Crystal record: BaPbF2I2 (R-3m)

This crystal was built from BaSrF2Cl2 (R-3m; itself made from SrF2 by substitution) by replacing Sr by Ca, then replacing Ca by Pb, then replacing Cl by I.

How was it computed?
We optimised the atoms and lattice with plane-wave PBE in VASP, keeping the symmetry. For comparison we relaxed it with the machine-learned potential SevenNet-0.

Computing times, on virtual CPUs of a shared server
Method | k-points | One run
PBE (VASP) | 6×6×6 | 3.1 min on 1 CPU
SevenNet-0 | n/a | under 1 s on 1 CPU
One run is the wall time to compute the 6-atom cell from scratch, at fixed geometry with those k-points, plus any analysis of its bands, orbitals and charges, which differs between methods.

The cell's proportions changed by 29% as it relaxed. A machine-learned potential finds that this structure, once disturbed, distorts and gains at least 213 meV per atom. Spin-orbit coupling is left out of the properties listed below, though the crystal holds I and Pb. The formation energy's elemental references include the I2 molecule.

What does the calculation predict?
Band gap (eV): PBE gives 2.33
Formation energy (eV/atom): PBE gives −1.922, SevenNet-0 gives −1.969
Volume per atom (Å³): PBE gives 34.05, SevenNet-0 gives 33.58
Bulk modulus (GPa): SevenNet-0 gives 24
Harmonic-mean electron mass (m_e): PBE gives 0.754
Harmonic-mean hole mass (m_e): PBE gives 2.58
Highest TO phonon at Γ (cm⁻¹): SevenNet-0 gives 216

In PBE the gap is direct; the valence edge is mainly F p; the conduction edge is mainly Ba d. Local-orbital RPBE in the program SIESTA disagrees on the volume per atom, giving 36.65 Å³.

What is known of its stability?
At 0 K, local-orbital RPBE in the program SIESTA finds it unstable, with imaginary vibration at the zone centre (down to 122i cm⁻¹).

Where are the atoms?
Trigonal, R-3m (No. 166, hexagonal axes), with a = 4.415 Å, c = 36.303 Å
F 6c (0, 0, 0.3530)
I 6c (0, 0, 0.1056)
Pb 3a (0, 0, 0)
Ba 3b (0, 0, 1/2)

Ba has 6 I at 3.38 Å; Pb has 6 F at 2.65 Å.